Crystal record: Ba3WV2O9 (P63/mmc)

The starting structure is that of Ba3Cr2WO9 (P63/mmc), with Cr replaced by V.

VASP relaxed the atoms and the lattice in PBE+U, with PBE PAW potentials (O, V_pv, Ba_sv_GW, W_sv), a 520 eV cutoff, Gaussian smearing of 0.05 eV, U = 3.25 eV on V d, U = 6.2 eV on W d and 5×5×2 k-points along the computed cell's own vectors. r2SCAN was run once at that geometry, with no U, from the same starting spins. The spins are collinear and spin–orbit coupling is left out, so no moment has an orbital part. An atom's moment is the part within a sphere round it, so the atoms' moments needn't add up to the cell's. In a test, such moments on V to Ni lay typically 0.2 to 0.4 μB from measured ordered moments. In a test, a search of spin orders like the one below ended with antiparallel spins for three in four known antiferromagnets, and with parallel ones for seven in eight ferromagnets.

Computing times, on virtual CPUs of a shared server
Method | k-points | Work | Runs | Total CPU time
PBE+U (VASP) | 5×5×2 | 1 cell of 30 atoms, relaxed | 9 | 15 h
r2SCAN (VASP) | 5×5×2 | 1 cell of 30 atoms, fixed geometry | 1 | 84 min
A total includes any relaxation, mostly from another method's geometry, and further runs for band edges, spin states, other properties or references, whose cells and meshes can differ.

The PBE+U formation energy is against the pure elements, each relaxed by the same method but with no U on V or W. It includes the fitted corrections of Wang et al. (2021) that the Materials Project uses: −0.687 eV for each O, −1.700 eV for each V and −4.438 eV for each W. In a test on known compounds, such values lay typically 0.05 eV per atom from measured enthalpies, and over 0.18 in one case of ten. It doesn't show whether the crystal is stable against other compounds.

The crystal is hexagonal (P63/mmc). Its 30-atom cell in extended XYZ format, in Å:
30
Lattice="5.8022 0 0 -2.9011 5.0248 0 0 0 14.4129" pbc="T T T"
O 0 4.876 10.81
O -1.322 2.587 10.81
O 1.322 2.587 10.81
O 2.901 0.148 3.603
O 4.223 2.438 3.603
O 1.579 2.438 3.603
O 2.901 3.422 1.126
O 1.388 0.801 6.081
O 4.414 0.801 6.081
O 4.414 0.801 1.126
O 1.388 0.801 1.126
O 0 1.603 13.287
O 1.513 4.223 13.287
O -1.513 4.223 13.287
O 2.901 3.422 6.081
O -1.513 4.223 8.332
O 0 1.603 8.332
O 1.513 4.223 8.332
V 2.901 1.675 4.946
V 0 3.35 12.153
V 2.901 1.675 2.26
V 0 3.35 9.466
Ba 0 0 10.81
Ba 0 0 3.603
Ba 2.901 1.675 12.866
Ba 2.901 1.675 8.753
Ba 0 3.35 1.547
Ba 0 3.35 5.66
W 0 0 7.206
W 0 0 0

Spin moments in μB, in the same order of atoms:
PBE+U: 0.02 0.02 0.02 −0.02 −0.02 −0.02 −0.01 −0.01 −0.01 −0.01 −0.01 0.01 0.01 0.01 −0.01 0.01 0.01 0.01 1.84 −1.84 1.84 −1.84 0.00 0.00 0.00 0.00 0.00 0.00 0.00 0.00
r2SCAN: 0.04 0.04 0.04 −0.04 −0.04 −0.04 −0.02 −0.02 −0.02 −0.02 −0.02 0.02 0.02 0.02 −0.02 0.02 0.02 0.02 1.71 −1.71 1.71 −1.71 0.00 0.00 0.00 0.00 0.00 0.00 0.00 0.00

Property | Method and value
Net spin moment of the 30-atom cell | PBE+U gives 0.00 μB, r2SCAN gives 0.00 μB
Formation energy | PBE+U gives −2.853 eV/atom
Volume | PBE+U gives 14.01 Å³ per atom

In PBE+U the state given has antiparallel spins that cancel, and a gap at the computed k-points. Its spins started with sizes of 3 μB on V. The crystal was first relaxed from a start with parallel spins, and two other patterns of signs were then tried at that geometry. The lower lay 5 meV per atom of V below the first state, so it was relaxed in its turn and is the one given. The first had parallel spins, with a net moment of 8.00 μB for this cell. So small a difference leaves the true order open. The relaxation kept the symmetry of the atoms and their starting spins. Any distortions of under 0.02 Å were then averaged out.